BaSr3Zn4O8 (Pm)

This crystal was derived from SrZnO2 (Pnma) by replacing 25% of the Sr by Ba in an ordered pattern.

We optimised the atoms and lattice with plane-wave r2SCAN, keeping the symmetry. We then ran the hybrid HSE06 on the result. For comparison we relaxed it with PBEsol.

Computing times, on virtual CPUs of a shared AMD EPYC server
Method | k-points | One run
r2SCAN | 4×7×2 | 99 s on 1 CPU
PBEsol | 4×7×2 | 70 s on 1 CPU
HSE06 | 2×4×1 | 60 s on 1 CPU
DD-RSH-CAM+SOC | 2×4×1 | 5.1 min on 2 CPUs
One run is the wall time to compute the 16-atom cell from scratch, at fixed geometry with those k-points, plus any analysis of its bands, orbitals and charges, which differs between methods. One run of DD-RSH-CAM+SOC leaves out the run for its permittivity.

The crystal is monoclinic (Pm). Its primitive cell in POSCAR format:
BaSr3Zn4O8
1.0
5.8519 0 0.0546
0 3.3746 0
0.1058 0 11.5204
O Zn Ba Sr
8 4 1 3
Direct
0.5343 0.25 0.2384
0.4626 0.75 0.7629
0.976 0.75 0.7529
0.0396 0.25 0.2558
0.76 0.25 0.9594
0.2329 0.75 0.0435
0.7289 0.75 0.4435
0.2483 0.25 0.5458
0.7735 0.25 0.3586
0.2282 0.75 0.6386
0.7174 0.75 0.8707
0.2831 0.25 0.1312
0.7227 0.25 0.6269
0.2882 0.75 0.3684
0.7992 0.75 0.1291
0.2052 0.25 0.8744

At 0 K, r2SCAN finds no imaginary vibration at the zone centre. Its r2SCAN energy of mixing from SrZnO2 and BaZnO2 in the Pnma structure is +9 meV/atom.

Property | r2SCAN | HSE06 | PBEsol
Band gap (eV) | 2.73 | 3.81 | 2.18
Formation energy (eV/atom) | −2.297 | n/a | −2.135
Volume per atom (Å³) | 14.22 | n/a | 13.96
Mean static permittivity | 14.4 | n/a | 15.2
Bulk modulus (GPa) | n/a | n/a | 102
Harmonic-mean electron mass (m_e) | 0.340 | n/a | 0.313

In r2SCAN the gap is direct; the valence edge is mainly O p. The hybrid DD-RSH-CAM+SOC in a DFT program disagrees on the band gap, giving 5.33 eV.